Relaxed structures: SrCuGe3

In SrCuGe3, every Sr atom was replaced by Ba or Eu. Each began in the structure of SrCuGe3, and the atoms and the lattice relaxed within its symmetry.

SrCuGe3 (I4mm), relaxed in AM05 (Quantum ESPRESSO):
{"group": "I4mm", "cell": {"a": 4.424, "c": 9.932}, "sites": [["Cu", "2a", 0, 0, 0.6458], ["Ge", "2a", 0, 0, 0.4028], ["Ge", "4b", 0, 0.5, 0.2553], ["Sr", "2a", 0, 0, 0.0038]]}

SrCuGe3 (I4mm), relaxed in vdW-DF2 (VASP):
{"group": "I4mm", "cell": {"a": 4.7, "c": 10.452}, "sites": [["Cu", "2a", 0, 0, 0.6456], ["Ge", "2a", 0, 0, 0.4029], ["Ge", "4b", 0, 0.5, 0.2547], ["Sr", "2a", 0, 0, 0.0049]]}

SrCuGe3 (I4mm), relaxed in HSE12s (our DFT code):
{"group": "I4mm", "cell": {"a": 4.464, "c": 10.163}, "sites": [["Cu", "2a", 0, 0, 0.642], ["Ge", "2a", 0, 0, 0.3987], ["Ge", "4b", 0, 0.5, 0.2579], ["Sr", "2a", 0, 0, 0.0063]]}

SrCuGe3 (I4mm), relaxed in rev-vdW-DF2 (CP2K):
{"group": "I4mm", "cell": {"a": 4.549, "c": 10.147}, "sites": [["Cu", "2a", 0, 0, 0.6458], ["Ge", "2a", 0, 0, 0.404], ["Ge", "4b", 0, 0.5, 0.2543], ["Sr", "2a", 0, 0, 0.0044]]}

BaCuGe3 (I4mm), relaxed in PBEsol (our DFT code):
{"group": "I4mm", "cell": {"a": 4.502, "c": 10.092}, "sites": [["Ba", "2a", 0, 0, 0.0047], ["Cu", "2a", 0, 0, 0.6483], ["Ge", "2a", 0, 0, 0.3998], ["Ge", "4b", 0, 0.5, 0.2551]]}

BaCuGe3 (I4mm), relaxed in AM05 (Quantum ESPRESSO):
{"group": "I4mm", "cell": {"a": 4.503, "c": 10.102}, "sites": [["Ba", "2a", 0, 0, 0.0049], ["Cu", "2a", 0, 0, 0.6484], ["Ge", "2a", 0, 0, 0.3993], ["Ge", "4b", 0, 0.5, 0.2552]]}

BaCuGe3 (I4mm), relaxed in vdW-DF2 (VASP):
{"group": "I4mm", "cell": {"a": 4.798, "c": 10.72}, "sites": [["Ba", "2a", 0, 0, 0.0071], ["Cu", "2a", 0, 0, 0.649], ["Ge", "2a", 0, 0, 0.398], ["Ge", "4b", 0, 0.5, 0.2544]]}

BaCuGe3 (I4mm), relaxed in HSE12s (our DFT code):
{"group": "I4mm", "cell": {"a": 4.541, "c": 10.364}, "sites": [["Ba", "2a", 0, 0, 0.0068], ["Cu", "2a", 0, 0, 0.6453], ["Ge", "2a", 0, 0, 0.3951], ["Ge", "4b", 0, 0.5, 0.2578]]}

EuCuGe3 (I4mm), spin-polarized, relaxed in vdW-DF2 (VASP):
{"group": "I4mm", "cell": {"a": 4.686, "c": 10.214}, "sites": [["Cu", "2a", 0, 0, 0.6477], ["Eu", "2a", 0, 0, 0.002], ["Ge", "2a", 0, 0, 0.4042], ["Ge", "4b", 0, 0.5, 0.2545]]}

EuCuGe3 (I4mm), spin-polarized, relaxed in r2SCAN (our DFT code):
{"group": "I4mm", "cell": {"a": 4.435, "c": 9.834}, "sites": [["Cu", "2a", 0, 0, 0.6471], ["Eu", "2a", 0, 0, 0.0014], ["Ge", "2a", 0, 0, 0.4037], ["Ge", "4b", 0, 0.5, 0.2553]]}

EuCuGe3 (I4mm), spin-polarized, relaxed in HSE06 (our DFT code):
{"group": "I4mm", "cell": {"a": 4.446, "c": 10.004}, "sites": [["Cu", "2a", 0, 0, 0.6442], ["Eu", "2a", 0, 0, 0.0032], ["Ge", "2a", 0, 0, 0.4012], ["Ge", "4b", 0, 0.5, 0.2572]]}

EuCuGe3 (I4mm), spin-polarized, relaxed in HSE12s (our DFT code):
{"group": "I4mm", "cell": {"a": 4.449, "c": 10.09}, "sites": [["Cu", "2a", 0, 0, 0.6427], ["Eu", "2a", 0, 0, 0.0047], ["Ge", "2a", 0, 0, 0.4], ["Ge", "4b", 0, 0.5, 0.2577]]}
